Tetragonal BaScSn from first principles

The starting structure is a calculated one from the Alexandria database (agm003605614).

Method
Our DFT code relaxed the cell in r2SCAN, with our DFT code's soft PAW datasets, plane waves to 500 eV, Gaussian smearing of 0.1 eV. A copy was also relaxed with the hybrid HSE06 (our DFT code).

Computing times, on virtual CPUs of a shared AMD EPYC server
Method | k-points | One run
r2SCAN (our DFT code) | 8×8×5 | 62 s on 1 CPU
revTPSS (VASP) | 8×8×5 | not given
mBEEF (VASP) | 8×8×5 | not given
HISS (our DFT code) | 7×7×4 | 51 s on 4 CPUs
HSE06 (our DFT code) | 7×7×4 | 45 s on 4 CPUs
One run is the wall time to compute the 6-atom cell from scratch, at fixed geometry with those k-points, plus any analysis of its bands, orbitals and charges, which differs between methods.

The plasma energy is the unscreened one, from the bands' slopes on the Fermi surface, which was sampled on a fine grid of its own, and not on the k-mesh. It is not the plasmon's energy, which is shifted by transitions between bands. Among metals that have been measured, Drude fits to optical data mostly come within 10% of such values for simple and noble metals. They are up to about 40% lower for transition metals and their compounds, and lower still for strongly correlated ones. The mean over directions is a root mean square. The resistivity is only the part that phonons cause in a perfect, ordered crystal, by the Boltzmann equation with harmonic phonons and no thermal expansion. In tests, half of 74 compounds measured 1.1 to 2 times r2SCAN's value, or 1.2 to 2.1 times PBEsol's, in part from their defects. A quarter measured more, carbides often several times as much, and a few about a third less than was computed. With a mean free path under about 3 nm a real metal's resistivity begins to saturate. That is left out, and may be why PBEsol puts titanium's and vanadium's about 25% high. Vanadium's is 60% high in r2SCAN, which makes its coupling too strong. The mean over directions is the inverse of the mean conductivity, and is near a polycrystal's value. HSE06 tends to make a metal's bands too wide and its moments too large, so a GGA is often nearer to measurement.

Structure
The crystal is tetragonal (P4/nmm). Its primitive cell in fractional coordinates:
a, b, c = 5.042, 5.042, 8.085 Å; α, β, γ = 90°, 90°, 90°
Sc 0 0 0
Sc 0.5 0.5 0
Sn 0.5 0 0.8029
Sn 0 0.5 0.1971
Ba 0.5 0 0.3431
Ba 0 0.5 0.6569

Properties
Property | r2SCAN | HSE06
Formation energy (eV/atom) | −0.688 | −0.650
Volume per atom (Å³) | 34.26 | 34.21
Resistivity from phonons at 300 K (mean over directions), in μΩ cm | 78.0 | n/a
Drude plasma energy (mean over directions), in eV | 2.37 | n/a

It has no band gap in r2SCAN. It has none in HISS or HSE06 either. LDA in the program GPAW disagrees on the volume per atom, giving 31.59 Å³.

Stability
At 0 K, r2SCAN finds no imaginary vibration in a supercell of 48 atoms.